Relaxed structures: InAl3As4

In InAl3As4, every As atom was replaced by P or Sb. Each began in the structure of InAl3As4, and the atoms and the lattice relaxed within its symmetry.

InAl3As4 (P-43m), relaxed in WC (SIESTA):
{"group": "P-43m", "cell": {"a": 5.809}, "sites": [["Al", "3d", 0, 0, 0.5], ["As", "4e", 0.2397, 0.2397, 0.7603], ["In", "1b", 0.5, 0.5, 0.5]]}

InAl3P4 (P-43m), relaxed in WC (SIESTA):
{"group": "P-43m", "cell": {"a": 5.595}, "sites": [["Al", "3d", 0, 0, 0.5], ["In", "1b", 0.5, 0.5, 0.5], ["P", "4e", 0.2391, 0.2391, 0.7609]]}

InAl3Sb4 (P-43m), relaxed in WC (SIESTA):
{"group": "P-43m", "cell": {"a": 6.276}, "sites": [["Al", "3d", 0, 0, 0.5], ["In", "1b", 0.5, 0.5, 0.5], ["Sb", "4e", 0.2419, 0.2419, 0.7581]]}

InAl3P4 (P-43m), held on the lattice of InAl3As4, relaxed in PBE (GPAW):
{"group": "P-43m", "cell": {"a": 5.84}, "sites": [["Al", "3d", 0, 0, 0.5], ["In", "1b", 0.5, 0.5, 0.5], ["P", "4e", 0.2396, 0.2396, 0.7604]]}

InAl3P4 (P-43m), held on the lattice of InAl3As4, relaxed in WC (SIESTA):
{"group": "P-43m", "cell": {"a": 5.809}, "sites": [["Al", "3d", 0, 0, 0.5], ["In", "1b", 0.5, 0.5, 0.5], ["P", "4e", 0.2397, 0.2397, 0.7603]]}
